Relaxed structures: BaLa2Te4

One point defect at a time was put into BaLa2Te4: Te vacancy (next to 2 Ba and 2 La); Ba vacancy; H interstitial. The perfect cell has 28 atoms. Its lattice was held, and the atoms relaxed.

BaLa2Te4 (Cmcm), relaxed in r2SCAN:
{"group": "Cmcm", "cell": {"a": 4.668, "b": 15.266, "c": 15.763}, "sites": [["Ba", "4c", 0, 0.1123, 0.75], ["La", "8f", 0, 0.3657, 0.5675], ["Te", "4a", 0, 0, 0], ["Te", "4c", 0, 0.4476, 0.75], ["Te", "8f", 0, 0.2704, 0.117]]}

BaLa2Te4 (Cmcm), relaxed in PBEsol:
{"group": "Cmcm", "cell": {"a": 4.6, "b": 14.973, "c": 15.453}, "sites": [["Ba", "4c", 0, 0.1111, 0.75], ["La", "8f", 0, 0.3652, 0.5662], ["Te", "4a", 0, 0, 0], ["Te", "4c", 0, 0.446, 0.75], ["Te", "8f", 0, 0.2698, 0.1197]]}

BaLa2Te4 (Cmcm), relaxed in r2SCAN+D3(BJ):
{"group": "Cmcm", "cell": {"a": 4.643, "b": 15.168, "c": 15.652}, "sites": [["Ba", "4c", 0, 0.1118, 0.75], ["La", "8f", 0, 0.3655, 0.5672], ["Te", "4a", 0, 0, 0], ["Te", "4c", 0, 0.4471, 0.75], ["Te", "8f", 0, 0.2707, 0.118]]}

A neutral Te vacancy (next to 2 Ba and 2 La) in BaLa2Te4 (Cmcm), 28-atom cell, relaxed in r2SCAN:
27
Lattice="-2.3338 7.6329 0 9.335 0 0 -4.6675 0 -15.7626" pbc="T T T"
Te 4.701 0.037 -15.597
Te -0.031 0.06 -15.547
La -4.654 5.505 -15.021
La -0.007 5.631 -14.72
Te -2.386 3.528 -13.88
Te 2.392 3.58 -13.895
Ba 4.575 1.841 -11.822
Ba 0.103 1.963 -11.822
Te -0.051 6.909 -11.822
Te -2.386 3.528 -9.764
Te 2.392 3.58 -9.749
La -0.007 5.631 -8.923
La 4.681 5.505 -8.622
Te -0.031 0.06 -8.097
Te 4.701 0.037 -8.047
La -2.303 1.973 -6.855
La 2.305 1.957 -6.865
Te 0.005 4.117 -6.068
Te 4.665 4.038 -5.928
Te 2.334 0.764 -3.951
Ba 2.334 5.846 -3.957
Te 7.001 0.764 -3.93
Ba -2.334 5.846 -3.924
Te -0.002 4.038 -1.953
Te 4.673 4.117 -1.813
La 2.364 1.973 -1.026
La 6.972 1.957 -1.017

A neutral Te vacancy (next to 2 Ba and 2 La) in BaLa2Te4 (Cmcm), 28-atom cell, relaxed in PBEsol:
27
Lattice="-2.3 7.4867 0 9.2002 0 0 -4.6001 0 -15.453" pbc="T T T"
Te 4.629 0.039 -15.278
Te -0.03 0.088 -15.165
La -4.587 5.394 -14.709
La -0.007 5.505 -14.446
Te -2.352 3.464 -13.568
Te 2.36 3.511 -13.582
Ba 4.518 1.766 -11.59
Ba 0.097 1.874 -11.59
Te -0.034 6.736 -11.59
Te -2.352 3.464 -9.611
Te 2.36 3.511 -9.597
La -0.007 5.505 -8.734
La 4.614 5.394 -8.471
Te -0.03 0.088 -8.015
Te 4.629 0.039 -7.901
La 2.271 1.929 -6.755
La -2.273 1.942 -6.745
Te 0.002 4.03 -5.905
Te 4.599 3.958 -5.79
Te 2.299 0.784 -3.874
Te 6.899 0.784 -3.853
Ba 2.299 5.749 -3.89
Ba -2.301 5.749 -3.836
Te -0.001 3.958 -1.937
Te 4.602 4.03 -1.821
La 2.327 1.942 -0.982
La 6.871 1.929 -0.971

A neutral Ba vacancy in BaLa2Te4 (Cmcm), 28-atom cell, relaxed in r2SCAN:
27
Lattice="-2.3338 7.6329 0 9.335 0 0 -4.6675 0 -15.7626" pbc="T T T"
Te -0.02 0.101 -15.33
La 0.06 5.545 -14.77
La -4.722 5.493 -14.651
Te 2.307 3.46 -13.951
Te -2.285 3.617 -13.874
Ba 0.025 1.837 -11.822
Te 0.868 6.929 -11.822
Te 3.65 7.017 -11.822
Te -2.285 3.617 -9.77
Te 2.307 3.46 -9.693
La 4.613 5.493 -8.993
La 0.06 5.545 -8.874
Te -0.02 0.101 -8.314
Te 2.349 7.49 -7.601
La -2.331 2.03 -6.905
La 2.334 2.011 -6.829
Te 4.696 4.106 -6.095
Te -0.026 4.092 -6.007
Ba 2.348 5.922 -4.108
Te 7.022 0.823 -3.98
Te 2.354 0.823 -3.902
Ba -2.32 5.922 -3.774
Te 4.641 4.092 -1.875
Te 0.028 4.106 -1.787
La 7.002 2.011 -1.053
La 2.337 2.03 -0.976
Te -2.319 7.49 -0.281

A neutral Ba vacancy in BaLa2Te4 (Cmcm), 28-atom cell, relaxed in PBEsol:
27
Lattice="-2.3 7.4867 0 9.2002 0 0 -4.6001 0 -15.453" pbc="T T T"
Te -0.016 0.11 -14.998
La 0.055 5.433 -14.467
La -4.649 5.389 -14.362
Te 2.28 3.399 -13.619
Te -2.258 3.537 -13.562
Ba 0.019 1.749 -11.59
Te 0.84 6.833 -11.59
Te 3.606 6.913 -11.59
Te 2.28 3.399 -9.561
Te -2.258 3.537 -9.617
La 4.552 5.389 -8.818
La 0.055 5.433 -8.712
Te -0.016 0.11 -8.181
Te 2.315 7.328 -7.44
La -2.296 1.988 -6.79
La 2.3 1.974 -6.724
Te -0.023 4.007 -5.869
Te 4.627 4.023 -5.949
Ba 2.312 5.812 -4.016
Te 6.92 0.83 -3.898
Te 2.32 0.83 -3.829
Ba -2.288 5.812 -3.71
Te 4.577 4.007 -1.858
Te 0.027 4.023 -1.777
La 6.9 1.974 -1.003
La 2.304 1.988 -0.937
Te -2.285 7.328 -0.286

A neutral H interstitial in BaLa2Te4 (Cmcm), 28-atom cell, relaxed in r2SCAN:
29
Lattice="-2.3338 7.6329 0 9.335 0 0 -4.6675 0 -15.7626" pbc="T T T"
La 0.009 5.447 -14.648
La -4.659 5.451 -14.637
Te -2.323 3.373 -13.855
Te 2.341 3.37 -13.858
Te -4.655 6.819 -11.814
Te 0.011 6.802 -11.823
Ba 4.671 1.695 -11.659
Ba 0.018 1.692 -11.634
Te -2.339 3.565 -9.672
Te 2.359 3.578 -9.648
La 0.001 5.609 -8.922
La 4.691 5.698 -8.877
Te 4.56 0.201 -8.076
Te 0.099 0.147 -7.983
H 6.792 0.024 -7.721
La -2.325 2.098 -6.776
La 2.333 2.18 -6.721
Te -0.005 4.227 -5.964
Te 4.684 4.23 -5.96
Te 2.348 0.76 -3.923
Te 6.998 0.757 -3.933
Ba -2.327 5.883 -3.739
Ba 2.34 5.873 -3.71
Te 0.006 3.984 -1.768
Te 4.678 3.98 -1.774
La 2.342 1.912 -1.009
La 7.01 1.909 -1.017
Te 2.342 7.436 -0.084
Te 7.01 7.438 -0.081

A neutral H interstitial in BaLa2Te4 (Cmcm), 28-atom cell, relaxed in PBEsol:
29
Lattice="-2.3 7.4867 0 9.2002 0 0 -4.6001 0 -15.453" pbc="T T T"
La -4.592 5.327 -14.375
La 0.009 5.326 -14.378
Te -2.29 3.307 -13.543
Te 2.307 3.304 -13.546
Te -4.588 6.67 -11.594
Te 0.011 6.654 -11.588
Ba 0.015 1.65 -11.399
Ba 4.606 1.65 -11.421
Te -2.301 3.52 -9.524
Te 2.316 3.516 -9.496
La 0.003 5.521 -8.717
La 4.616 5.582 -8.697
Te 4.518 0.22 -7.939
Te 0.069 0.157 -7.829
H 6.726 0.017 -7.529
La -2.296 2.095 -6.657
La 2.298 2.141 -6.611
Te 0 4.155 -5.803
Te 4.608 4.157 -5.807
Te 6.895 0.766 -3.86
Te 2.315 0.759 -3.848
Ba -2.297 5.785 -3.654
Ba 2.308 5.771 -3.627
Te 0.005 3.886 -1.775
Te 4.61 3.885 -1.776
La 2.308 1.869 -0.969
La 6.907 1.866 -0.977
Te 2.308 7.273 -0.098
Te 6.908 7.275 -0.098

A neutral H interstitial in BaLa2Te4 (Cmcm), 28-atom cell, relaxed in r2SCAN+D3(BJ):
29
Lattice="-2.3216 7.5839 0 9.2864 0 0 -4.6432 0 -15.6523" pbc="T T T"
La -4.635 5.413 -14.539
La 0.009 5.409 -14.549
Te -2.311 3.348 -13.744
Te 2.329 3.345 -13.746
Te -4.631 6.769 -11.733
Te 0.009 6.754 -11.741
Ba 0.016 1.677 -11.557
Ba 4.647 1.677 -11.583
Te -2.328 3.538 -9.621
Te 2.347 3.549 -9.598
La 0.001 5.57 -8.855
La 4.665 5.656 -8.812
Te 4.539 0.195 -8.012
Te 0.095 0.142 -7.92
H 6.759 0.015 -7.65
La -2.313 2.091 -6.733
La 2.321 2.167 -6.679
Te -0.004 4.206 -5.908
Te 4.66 4.207 -5.906
Te 2.337 0.759 -3.897
Te 6.962 0.762 -3.908
Ba 2.329 5.841 -3.693
Ba -2.316 5.853 -3.718
Te 0.005 3.963 -1.773
Te 4.653 3.96 -1.778
La 2.329 1.904 -0.998
La 6.973 1.901 -1.005
Te 2.329 7.392 -0.077
Te 6.973 7.394 -0.074
